Relaxed structures: ZrMo3S6Te2

In ZrMo3S6Te2, every Zr atom was replaced by Ti, Sn or Hf. Each began in the structure of ZrMo3S6Te2, and the atoms and the lattice relaxed within its symmetry.

ZrMo3S6Te2 (P3m1), relaxed in r2SCAN+D3(BJ) (VASP):
{"group": "P3m1", "cell": {"a": 3.356, "c": 25.321}, "sites": [["Mo", "1b", "1/3", "2/3", 0.8705], ["Mo", "1c", "2/3", "1/3", 0.1326], ["Mo", "1c", "2/3", "1/3", 0.6367], ["S", "1b", "1/3", "2/3", 0.19], ["S", "1b", "1/3", "2/3", 0.6939], ["S", "1c", "2/3", "1/3", 0.3081], ["S", "1c", "2/3", "1/3", 0.436], ["S", "1c", "2/3", "1/3", 0.8114], ["S", "1c", "2/3", "1/3", 0.9297], ["Te", "1b", "1/3", "2/3", 0.0578], ["Te", "1b", "1/3", "2/3", 0.5618], ["Zr", "1b", "1/3", "2/3", 0.3715]]}

ZrMo3S6Te2 (P3m1), relaxed in rev-vdW-DF2 (Quantum ESPRESSO):
{"group": "P3m1", "cell": {"a": 3.359, "c": 25.311}, "sites": [["Mo", "1b", "1/3", "2/3", 0.8704], ["Mo", "1c", "2/3", "1/3", 0.1331], ["Mo", "1c", "2/3", "1/3", 0.6365], ["S", "1b", "1/3", "2/3", 0.1909], ["S", "1b", "1/3", "2/3", 0.6939], ["S", "1c", "2/3", "1/3", 0.3081], ["S", "1c", "2/3", "1/3", 0.4372], ["S", "1c", "2/3", "1/3", 0.8107], ["S", "1c", "2/3", "1/3", 0.93], ["Te", "1b", "1/3", "2/3", 0.0571], ["Te", "1b", "1/3", "2/3", 0.5601], ["Zr", "1b", "1/3", "2/3", 0.3721]]}

TiMo3S6Te2 (P3m1), relaxed in r2SCAN+D3(BJ) (VASP):
{"group": "P3m1", "cell": {"a": 3.296, "c": 25.191}, "sites": [["Mo", "1b", "1/3", "2/3", 0.8701], ["Mo", "1c", "2/3", "1/3", 0.1356], ["Mo", "1c", "2/3", "1/3", 0.6341], ["S", "1b", "1/3", "2/3", 0.1941], ["S", "1b", "1/3", "2/3", 0.6923], ["S", "1c", "2/3", "1/3", 0.3127], ["S", "1c", "2/3", "1/3", 0.4319], ["S", "1c", "2/3", "1/3", 0.81], ["S", "1c", "2/3", "1/3", 0.9303], ["Te", "1b", "1/3", "2/3", 0.0594], ["Te", "1b", "1/3", "2/3", 0.5577], ["Ti", "1b", "1/3", "2/3", 0.3718]]}

TiMo3S6Te2 (P3m1), relaxed in rev-vdW-DF2 (Quantum ESPRESSO):
{"group": "P3m1", "cell": {"a": 3.302, "c": 25.181}, "sites": [["Mo", "1b", "1/3", "2/3", 0.8699], ["Mo", "1c", "2/3", "1/3", 0.1363], ["Mo", "1c", "2/3", "1/3", 0.6337], ["S", "1b", "1/3", "2/3", 0.1951], ["S", "1b", "1/3", "2/3", 0.6922], ["S", "1c", "2/3", "1/3", 0.3129], ["S", "1c", "2/3", "1/3", 0.4329], ["S", "1c", "2/3", "1/3", 0.8092], ["S", "1c", "2/3", "1/3", 0.9305], ["Te", "1b", "1/3", "2/3", 0.0589], ["Te", "1b", "1/3", "2/3", 0.5559], ["Ti", "1b", "1/3", "2/3", 0.3724]]}

SnMo3S6Te2 (P3m1), relaxed in r2SCAN+D3(BJ) (VASP):
{"group": "P3m1", "cell": {"a": 3.364, "c": 25.281}, "sites": [["Mo", "1b", "1/3", "2/3", 0.8714], ["Mo", "1c", "2/3", "1/3", 0.1331], ["Mo", "1c", "2/3", "1/3", 0.6365], ["S", "1b", "1/3", "2/3", 0.1907], ["S", "1b", "1/3", "2/3", 0.694], ["S", "1c", "2/3", "1/3", 0.3061], ["S", "1c", "2/3", "1/3", 0.4351], ["S", "1c", "2/3", "1/3", 0.8122], ["S", "1c", "2/3", "1/3", 0.9305], ["Sn", "1b", "1/3", "2/3", 0.3702], ["Te", "1b", "1/3", "2/3", 0.0584], ["Te", "1b", "1/3", "2/3", 0.5617]]}

SnMo3S6Te2 (P3m1), relaxed in rev-vdW-DF2 (Quantum ESPRESSO):
{"group": "P3m1", "cell": {"a": 3.375, "c": 25.202}, "sites": [["Mo", "1b", "1/3", "2/3", 0.8713], ["Mo", "1c", "2/3", "1/3", 0.1336], ["Mo", "1c", "2/3", "1/3", 0.6361], ["S", "1b", "1/3", "2/3", 0.1917], ["S", "1b", "1/3", "2/3", 0.6939], ["S", "1c", "2/3", "1/3", 0.3055], ["S", "1c", "2/3", "1/3", 0.4371], ["S", "1c", "2/3", "1/3", 0.8116], ["S", "1c", "2/3", "1/3", 0.9309], ["Sn", "1b", "1/3", "2/3", 0.3708], ["Te", "1b", "1/3", "2/3", 0.0576], ["Te", "1b", "1/3", "2/3", 0.5599]]}

HfMo3S6Te2 (P3m1), relaxed in rev-vdW-DF2 (Quantum ESPRESSO):
{"group": "P3m1", "cell": {"a": 3.351, "c": 25.336}, "sites": [["Hf", "1b", "1/3", "2/3", 0.372], ["Mo", "1b", "1/3", "2/3", 0.8704], ["Mo", "1c", "2/3", "1/3", 0.1332], ["Mo", "1c", "2/3", "1/3", 0.6364], ["S", "1b", "1/3", "2/3", 0.1911], ["S", "1b", "1/3", "2/3", 0.6939], ["S", "1c", "2/3", "1/3", 0.3089], ["S", "1c", "2/3", "1/3", 0.4361], ["S", "1c", "2/3", "1/3", 0.8107], ["S", "1c", "2/3", "1/3", 0.9301], ["Te", "1b", "1/3", "2/3", 0.0571], ["Te", "1b", "1/3", "2/3", 0.56]]}

TiMo3S6Te2 (P3m1), held on the lattice of ZrMo3S6Te2, relaxed in r2SCAN+D3(BJ) (VASP):
{"group": "P3m1", "cell": {"a": 3.356, "c": 25.318}, "sites": [["Mo", "1b", "1/3", "2/3", 0.8702], ["Mo", "1c", "2/3", "1/3", 0.1356], ["Mo", "1c", "2/3", "1/3", 0.6338], ["S", "1b", "1/3", "2/3", 0.193], ["S", "1b", "1/3", "2/3", 0.691], ["S", "1c", "2/3", "1/3", 0.3135], ["S", "1c", "2/3", "1/3", 0.4312], ["S", "1c", "2/3", "1/3", 0.811], ["S", "1c", "2/3", "1/3", 0.9294], ["Te", "1b", "1/3", "2/3", 0.0607], ["Te", "1b", "1/3", "2/3", 0.5587], ["Ti", "1b", "1/3", "2/3", 0.3718]]}

TiMo3S6Te2 (P3m1), held on the lattice of ZrMo3S6Te2, relaxed in rev-vdW-DF2 (Quantum ESPRESSO):
{"group": "P3m1", "cell": {"a": 3.359, "c": 25.309}, "sites": [["Mo", "1b", "1/3", "2/3", 0.8699], ["Mo", "1c", "2/3", "1/3", 0.1364], ["Mo", "1c", "2/3", "1/3", 0.6333], ["S", "1b", "1/3", "2/3", 0.1942], ["S", "1b", "1/3", "2/3", 0.6908], ["S", "1c", "2/3", "1/3", 0.3138], ["S", "1c", "2/3", "1/3", 0.4323], ["S", "1c", "2/3", "1/3", 0.8102], ["S", "1c", "2/3", "1/3", 0.9296], ["Te", "1b", "1/3", "2/3", 0.0602], ["Te", "1b", "1/3", "2/3", 0.5568], ["Ti", "1b", "1/3", "2/3", 0.3725]]}
